Crystal record: Co2MnO5 (C2/c)

The starting structure is that of Fe2TiO5 (C2/c), with Fe replaced by Co, and Ti replaced by Mn.

VASP relaxed the atoms and the lattice in PBE+U, with PBE PAW potentials (O, Mn_pv, Co), a 520 eV cutoff, Gaussian smearing of 0.05 eV, U = 3.9 eV on Mn d, U = 3.32 eV on Co d and 5×5×4 k-points along the computed cell's own vectors. r2SCAN was run once at that geometry, with no U, from the same starting spins. The spins are collinear and spin–orbit coupling is left out, so no moment has an orbital part. An atom's moment is the part within a sphere round it, so the atoms' moments needn't add up to the cell's. In a test, such moments on V to Ni lay typically 0.2 to 0.4 μB from measured ordered moments. In a test, a search of spin orders like the one below ended with antiparallel spins for three in four known antiferromagnets, and with parallel ones for seven in eight ferromagnets.

Computing times, on virtual CPUs of a shared Intel Xeon server
Method | k-points | Work | Runs | Total CPU time
PBE+U (VASP) | 5×5×4 | 1 cell of 16 atoms, relaxed | 21 | 10 h
r2SCAN (VASP) | 5×5×4 | 1 cell of 16 atoms, fixed geometry | 1 | 54 min
A total includes any relaxation, mostly from another method's geometry, and further runs for band edges, spin states, other properties or references, whose cells and meshes can differ.

The PBE+U formation energy is against the pure elements, each relaxed by the same method but with no U on Mn or Co. It includes the fitted corrections of Wang et al. (2021) that the Materials Project uses: −0.687 eV for each O, −1.668 eV for each Mn and −1.638 eV for each Co. In a test on known compounds, such values lay typically 0.05 eV per atom from measured enthalpies, and over 0.18 in one case of ten. It doesn't show whether the crystal is stable against other compounds.

Property | Method and value
Net spin moment of the 16-atom cell | PBE+U gives 0.00 μB, r2SCAN gives 0.00 μB
Formation energy | PBE+U gives −1.425 eV/atom
Volume | PBE+U gives 10.07 Å³ per atom

In PBE+U the state given has antiparallel spins that cancel, and a gap at the computed k-points. Its spins started with sizes of 5 μB on Mn and 4 μB on Co. The crystal was first relaxed from a start with parallel spins, and two other patterns of signs were then tried at that geometry. The lower lay 110 meV per atom of Co or Mn below the first state, so it was relaxed in its turn and is the one given. The first had parallel spins, with a net moment of 22.00 μB for this cell. An order that wasn't tried may lie lower. The same was done from low starting moments on Co, which ended 6 meV per atom higher, with no moment on Co. The relaxation kept the symmetry of the atoms and their starting spins. Any distortions of under 0.02 Å were then averaged out.

The crystal is monoclinic (C2/c). Its 16-atom cell in JSON:
{"lattice_angstrom": [[4.9977, -2.5041, -0.0461], [4.9977, 2.5041, -0.0461], [-2.6189, 0.0, 6.4616]], "species": ["O", "O", "O", "O", "O", "O", "O", "O", "O", "O", "Mn", "Mn", "Co", "Co", "Co", "Co"], "fractional": [[0.8148, 0.1852, 0.25], [0.1852, 0.8148, 0.75], [0.2556, 0.5905, 0.0511], [0.4095, 0.7444, 0.4489], [0.7444, 0.4095, 0.9489], [0.5905, 0.2556, 0.5511], [0.3282, 0.0472, 0.1533], [0.9528, 0.6718, 0.3467], [0.6718, 0.9528, 0.8467], [0.0472, 0.3282, 0.6533], [0.0, 0.0, 0.5], [0.0, 0.0, 0.0], [0.3701, 0.3619, 0.7684], [0.6381, 0.6299, 0.7316], [0.6299, 0.6381, 0.2316], [0.3619, 0.3701, 0.2684]]}

Spin moments in μB, in the same order of atoms:
PBE+U: 0.00 0.00 −0.06 0.06 −0.06 0.06 0.19 −0.19 0.19 −0.19 3.02 −3.02 −2.96 2.96 −2.96 2.96
r2SCAN: 0.00 0.00 −0.08 0.08 −0.08 0.08 0.20 −0.20 0.20 −0.20 2.80 −2.80 −2.84 2.84 −2.84 2.84